Relaxed structures: LiBr

Hydrostatic pressure was applied to LiBr. The atoms and the lattice relaxed at each pressure.

LiBr (P63mc), relaxed in LDA (Quantum ESPRESSO):
{"group": "P6_3mc", "cell": {"a": 4.046, "c": 6.482}, "sites": [["Br", "2b", "1/3", "2/3", 0.9972], ["Li", "2b", "1/3", "2/3", 0.3778]]}

LiBr (P63mc), relaxed in r2SCAN (GPAW):
{"group": "P6_3mc", "cell": {"a": 4.175, "c": 6.711}, "sites": [["Br", "2b", "1/3", "2/3", 0.9977], ["Li", "2b", "1/3", "2/3", 0.3773]]}

LiBr (P63mc), relaxed in optB88-vdW (SIESTA):
{"group": "P6_3mc", "cell": {"a": 4.199, "c": 6.757}, "sites": [["Br", "2b", "1/3", "2/3", 0.9979], ["Li", "2b", "1/3", "2/3", 0.3771]]}

LiBr (P63mc), at 1.5 GPa, relaxed in PBEsol (VASP):
{"group": "P6_3mc", "cell": {"a": 4.056, "c": 6.46}, "sites": [["Br", "2b", "1/3", "2/3", 0.9964], ["Li", "2b", "1/3", "2/3", 0.3786]]}

LiBr (P63mc), at 1.5 GPa, relaxed in r2SCAN (GPAW):
{"group": "P6_3mc", "cell": {"a": 4.089, "c": 6.568}, "sites": [["Br", "2b", "1/3", "2/3", 0.9975], ["Li", "2b", "1/3", "2/3", 0.3775]]}

LiBr (P63mc), at 1.5 GPa, relaxed in optB88-vdW (SIESTA):
{"group": "P6_3mc", "cell": {"a": 4.111, "c": 6.589}, "sites": [["Br", "2b", "1/3", "2/3", 0.9973], ["Li", "2b", "1/3", "2/3", 0.3777]]}

LiBr (P63mc), at 3 GPa, relaxed in PBEsol (VASP):
{"group": "P6_3mc", "cell": {"a": 3.993, "c": 6.342}, "sites": [["Br", "2b", "1/3", "2/3", 0.9959], ["Li", "2b", "1/3", "2/3", 0.3791]]}

LiBr (P63mc), at 3 GPa, relaxed in r2SCAN (GPAW):
{"group": "P6_3mc", "cell": {"a": 4.022, "c": 6.457}, "sites": [["Br", "2b", "1/3", "2/3", 0.9974], ["Li", "2b", "1/3", "2/3", 0.3776]]}

LiBr (P63mc), at 3 GPa, relaxed in optB88-vdW (SIESTA):
{"group": "P6_3mc", "cell": {"a": 4.047, "c": 6.438}, "sites": [["Br", "2b", "1/3", "2/3", 0.9961], ["Li", "2b", "1/3", "2/3", 0.3789]]}

LiBr (P63mc), at 4.5 GPa, relaxed in PBEsol (VASP):
{"group": "P6_3mc", "cell": {"a": 3.943, "c": 6.238}, "sites": [["Br", "2b", "1/3", "2/3", 0.9953], ["Li", "2b", "1/3", "2/3", 0.3797]]}

LiBr (P63mc), at 4.5 GPa, relaxed in LDA (Quantum ESPRESSO):
{"group": "P6_3mc", "cell": {"a": 3.873, "c": 6.168}, "sites": [["Br", "2b", "1/3", "2/3", 0.9962], ["Li", "2b", "1/3", "2/3", 0.3787]]}

LiBr (P63mc), at 4.5 GPa, relaxed in r2SCAN (GPAW):
{"group": "P6_3mc", "cell": {"a": 3.967, "c": 6.364}, "sites": [["Br", "2b", "1/3", "2/3", 0.9973], ["Li", "2b", "1/3", "2/3", 0.3777]]}

LiBr (P63mc), at 4.5 GPa, relaxed in optB88-vdW (SIESTA):
{"group": "P6_3mc", "cell": {"a": 4.016, "c": 6.257}, "sites": [["Br", "2b", "1/3", "2/3", 0.9928], ["Li", "2b", "1/3", "2/3", 0.3822]]}
